Relaxed structures: Zn7Cu

Biaxial strain was applied to Zn7Cu in the (010) plane. Positive strain is tensile. The atoms and the rest of the lattice relaxed, so that the only stress is the imposed one.

Zn7Cu (Fmmm), relaxed in PBEsol:
{"group": "Fmmm", "cell": {"a": 5.187, "b": 7.552, "c": 11.101}, "sites": [["Cu", "4a", 0, 0, 0], ["Zn", "4b", 0, 0, 0.5], ["Zn", "8i", 0, 0, 0.242], ["Zn", "16j", 0.25, 0.25, 0.1216]]}

Zn7Cu (Fmmm), -1.5% biaxial strain in the (010) plane, relaxed in r2SCAN:
{"group": "Fmmm", "cell": {"a": 5.132, "b": 7.72, "c": 10.972}, "sites": [["Cu", "4a", 0, 0, 0], ["Zn", "4b", 0, 0, 0.5], ["Zn", "8i", 0, 0, 0.2431], ["Zn", "16j", 0.25, 0.25, 0.122]]}

Zn7Cu (Fmmm), -1.5% biaxial strain in the (010) plane, relaxed in PBEsol:
{"group": "Fmmm", "cell": {"a": 5.11, "b": 7.681, "c": 10.944}, "sites": [["Cu", "4a", 0, 0, 0], ["Zn", "4b", 0, 0, 0.5], ["Zn", "8i", 0, 0, 0.2428], ["Zn", "16j", 0.25, 0.25, 0.122]]}

Zn7Cu (Fmmm), -1.5% biaxial strain in the (010) plane, relaxed in HSE06:
{"group": "Fmmm", "cell": {"a": 5.313, "b": 7.55, "c": 11.449}, "sites": [["Cu", "4a", 0, 0, 0], ["Zn", "4b", 0, 0, 0.5], ["Zn", "8i", 0, 0, 0.2419], ["Zn", "16j", 0.25, 0.25, 0.121]]}

Zn7Cu (Fmmm), -3% biaxial strain in the (010) plane, relaxed in r2SCAN:
{"group": "Fmmm", "cell": {"a": 5.054, "b": 7.814, "c": 10.804}, "sites": [["Cu", "4a", 0, 0, 0], ["Zn", "4b", 0, 0, 0.5], ["Zn", "8i", 0, 0, 0.2439], ["Zn", "16j", 0.25, 0.25, 0.1222]]}

Zn7Cu (Fmmm), -3% biaxial strain in the (010) plane, relaxed in PBEsol:
{"group": "Fmmm", "cell": {"a": 5.032, "b": 7.778, "c": 10.777}, "sites": [["Cu", "4a", 0, 0, 0], ["Zn", "4b", 0, 0, 0.5], ["Zn", "8i", 0, 0, 0.2436], ["Zn", "16j", 0.25, 0.25, 0.1222]]}

Zn7Cu (Fmmm), -3% biaxial strain in the (010) plane, relaxed in HSE06:
{"group": "Fmmm", "cell": {"a": 5.232, "b": 7.796, "c": 11.275}, "sites": [["Cu", "4a", 0, 0, 0], ["Zn", "4b", 0, 0, 0.5], ["Zn", "8i", 0, 0, 0.2422], ["Zn", "16j", 0.25, 0.25, 0.1213]]}

Zn7Cu (Fmmm), -4.5% biaxial strain in the (010) plane, relaxed in r2SCAN:
{"group": "Fmmm", "cell": {"a": 4.976, "b": 7.906, "c": 10.637}, "sites": [["Cu", "4a", 0, 0, 0], ["Zn", "4b", 0, 0, 0.5], ["Zn", "8i", 0, 0, 0.2443], ["Zn", "16j", 0.25, 0.25, 0.1225]]}

Zn7Cu (Fmmm), -4.5% biaxial strain in the (010) plane, relaxed in PBEsol:
{"group": "Fmmm", "cell": {"a": 4.954, "b": 7.874, "c": 10.611}, "sites": [["Cu", "4a", 0, 0, 0], ["Zn", "4b", 0, 0, 0.5], ["Zn", "8i", 0, 0, 0.2441], ["Zn", "16j", 0.25, 0.25, 0.1225]]}

Zn7Cu (Fmmm), -4.5% biaxial strain in the (010) plane, relaxed in HSE06:
{"group": "Fmmm", "cell": {"a": 5.151, "b": 8.031, "c": 11.1}, "sites": [["Cu", "4a", 0, 0, 0], ["Zn", "4b", 0, 0, 0.5], ["Zn", "8i", 0, 0, 0.2422], ["Zn", "16j", 0.25, 0.25, 0.1216]]}

Zn7Cu (Fmmm), -4.5% biaxial strain in the (010) plane, other dimensions held, relaxed in r2SCAN:
{"group": "Fmmm", "cell": {"a": 4.976, "b": 7.581, "c": 10.637}, "sites": [["Cu", "4a", 0, 0, 0], ["Zn", "4b", 0, 0, 0.5], ["Zn", "8i", 0, 0, 0.2449], ["Zn", "16j", 0.25, 0.25, 0.1226]]}

Zn7Cu (Fmmm), -4.5% biaxial strain in the (010) plane, other dimensions held, relaxed in PBEsol:
{"group": "Fmmm", "cell": {"a": 4.954, "b": 7.545, "c": 10.611}, "sites": [["Cu", "4a", 0, 0, 0], ["Zn", "4b", 0, 0, 0.5], ["Zn", "8i", 0, 0, 0.2448], ["Zn", "16j", 0.25, 0.25, 0.1226]]}

Zn7Cu (Fmmm), -4.5% biaxial strain in the (010) plane, other dimensions held, relaxed in HSE06:
{"group": "Fmmm", "cell": {"a": 5.151, "b": 7.435, "c": 11.1}, "sites": [["Cu", "4a", 0, 0, 0], ["Zn", "4b", 0, 0, 0.5], ["Zn", "8i", 0, 0, 0.2436], ["Zn", "16j", 0.25, 0.25, 0.1216]]}
